Relaxed structures: Sc5MoN6

Films of Sc5MoN6 with (010) faces were cut to different thicknesses. Each has the bulk's composition, and bare surfaces. Indices refer to the conventional cell of the ordered crystal (C2/m). On the cubic axes of the simpler crystal in which Sc and Mo aren't told apart, (010) is of the type {110}. The in-plane lattice was held at the bulk's, and all atoms relaxed.

Sc5MoN6 (C2/m), relaxed in PBEsol:
{"group": "C2/m", "cell": {"a": 5.401, "b": 9.347, "c": 5.406, "beta": 109.59}, "sites": [["Mo", "2d", 0, 0.5, 0.5], ["N", "4i", 0.2453, 0.5, 0.2523], ["N", "8j", 0.2451, 0.3365, 0.7442], ["Sc", "2a", 0, 0, 0], ["Sc", "4g", 0, 0.3326, 0], ["Sc", "4h", 0, 0.1665, 0.5]]}

The (010) surface of Sc5MoN6 (C2/m), 4.7 Å film, relaxed in r2SCAN:
12
Lattice="5.4471 -0.001 0 -1.8253 5.1279 0 0 0 16.1289" pbc="T T F"
Sc 0 0 6.592
N 3.591 1.228 6.609
Sc 1.811 2.563 6.592
N 0.031 3.899 6.609
Mo 2.724 -0.001 8.064
N 0.928 1.266 8.064
Sc -0.913 2.564 8.064
N 2.694 3.861 8.064
Sc 0 0 9.537
N 3.591 1.228 9.52
Sc 1.811 2.563 9.537
N 0.031 3.899 9.52

The (010) surface of Sc5MoN6 (C2/m), 4.7 Å film, relaxed in PBEsol:
12
Lattice="5.4064 0 0 -1.8107 5.0888 0 0 0 16.1289" pbc="T T F"
Sc 0 0 6.599
N 3.564 1.219 6.613
Sc 1.798 2.544 6.6
N 0.031 3.87 6.613
Mo 2.703 0 8.064
N 0.923 1.255 8.064
Sc -0.905 2.544 8.064
N 2.673 3.834 8.064
Sc 0 0 9.53
N 3.564 1.219 9.516
Sc 1.798 2.544 9.529
N 0.031 3.87 9.516

The (010) surface of Sc5MoN6 (C2/m), 9.3 Å film, relaxed in r2SCAN:
24
Lattice="5.4471 -0.001 0 -1.8253 5.1279 0 0 0 20.8024" pbc="T T F"
Sc 0 0 6.614
N 3.597 1.234 6.603
Sc 1.811 2.563 6.617
N 0.024 3.893 6.603
Mo 2.724 -0.001 7.89
N 0.914 1.274 7.974
Sc -0.913 2.564 8.008
N 2.707 3.853 7.974
N 3.619 1.277 9.624
N 0.003 3.85 9.624
Sc 0 0 9.651
Sc 1.811 2.563 9.661
Sc 2.724 -0.001 11.141
N 0.915 1.286 11.179
Sc -0.913 2.564 11.151
N 2.706 3.841 11.179
Sc 0 0 12.795
N 3.62 1.289 12.829
N 0.002 3.838 12.829
Mo 1.811 2.563 12.912
Sc 2.724 -0.001 14.185
N 0.937 1.329 14.2
Sc -0.913 2.564 14.188
N 2.685 3.798 14.2

The (010) surface of Sc5MoN6 (C2/m), 9.3 Å film, relaxed in PBEsol:
24
Lattice="5.4064 0 0 -1.8107 5.0888 0 0 0 20.8024" pbc="T T F"
Sc 0 0 6.642
N 3.565 1.218 6.619
Sc 1.798 2.544 6.642
N 0.03 3.871 6.619
Mo 2.703 0 7.952
N 0.915 1.26 8.001
Sc -0.905 2.544 8.03
N 2.68 3.829 8.001
N 3.59 1.264 9.615
N 0.006 3.825 9.615
Sc 0 0 9.657
Sc 1.798 2.544 9.661
Sc 2.703 0 11.142
Sc -0.905 2.544 11.145
N 0.911 1.28 11.187
N 2.685 3.808 11.187
Sc 0 0 12.772
N 3.586 1.284 12.801
N 0.01 3.805 12.801
Mo 1.798 2.544 12.851
Sc 2.703 0 14.161
N 0.936 1.327 14.184
Sc -0.905 2.544 14.161
N 2.66 3.762 14.184

The (010) surface of Sc5MoN6 (C2/m), 14.0 Å film, relaxed in r2SCAN:
36
Lattice="5.4471 -0.001 0 -1.8253 5.1279 0 0 0 25.4759" pbc="T T F"
Sc 0 0 6.584
N 3.597 1.235 6.603
Sc 1.811 2.563 6.584
N 0.025 3.892 6.603
Mo 2.724 -0.001 7.856
N 0.923 1.267 7.942
N 2.699 3.86 7.942
Sc -0.913 2.564 8.011
N 3.616 1.271 9.584
N 0.006 3.856 9.584
Sc 0 0 9.652
Sc 1.811 2.563 9.655
Sc 2.724 -0.001 11.166
N 0.915 1.29 11.163
Sc -0.913 2.564 11.178
N 2.707 3.836 11.163
Sc 0 0 12.738
N 3.615 1.296 12.738
Mo 1.811 2.563 12.738
N 0.007 3.831 12.738
Sc 2.724 -0.001 14.31
N 0.915 1.29 14.313
Sc -0.913 2.564 14.298
N 2.707 3.836 14.313
Sc 0 0 15.824
Sc 1.811 2.563 15.821
N 3.616 1.271 15.892
N 0.006 3.856 15.892
N 0.923 1.267 17.534
Sc -0.913 2.564 17.465
N 2.699 3.86 17.534
Mo 2.724 -0.001 17.62
Sc 0 0 18.892
N 3.597 1.235 18.873
Sc 1.811 2.563 18.892
N 0.025 3.892 18.873

The (010) surface of Sc5MoN6 (C2/m), 14.0 Å film, relaxed in PBEsol:
36
Lattice="5.4064 0 0 -1.8107 5.0888 0 0 0 25.4759" pbc="T T F"
Sc 0 0 6.635
N 3.567 1.223 6.634
Sc 1.798 2.544 6.634
N 0.028 3.866 6.634
Mo 2.703 0 7.925
N 0.919 1.256 7.992
Sc -0.905 2.544 8.043
N 2.677 3.833 7.992
N 3.586 1.258 9.605
N 0.009 3.831 9.605
Sc 0 0 9.672
Sc 1.798 2.544 9.668
Sc 2.703 0 11.179
N 0.914 1.287 11.187
Sc -0.905 2.544 11.184
N 2.682 3.801 11.187
Sc 0 0 12.738
N 3.584 1.291 12.738
Mo 1.798 2.544 12.738
N 0.011 3.798 12.738
Sc 2.703 0 14.296
N 0.914 1.287 14.289
Sc -0.905 2.544 14.292
N 2.682 3.801 14.289
Sc 0 0 15.804
Sc 1.798 2.544 15.808
N 3.586 1.258 15.871
N 0.009 3.831 15.871
Sc -0.905 2.544 17.433
N 0.919 1.256 17.484
N 2.677 3.833 17.484
Mo 2.703 0 17.551
Sc 0 0 18.841
N 3.567 1.223 18.842
Sc 1.798 2.544 18.842
N 0.028 3.866 18.842
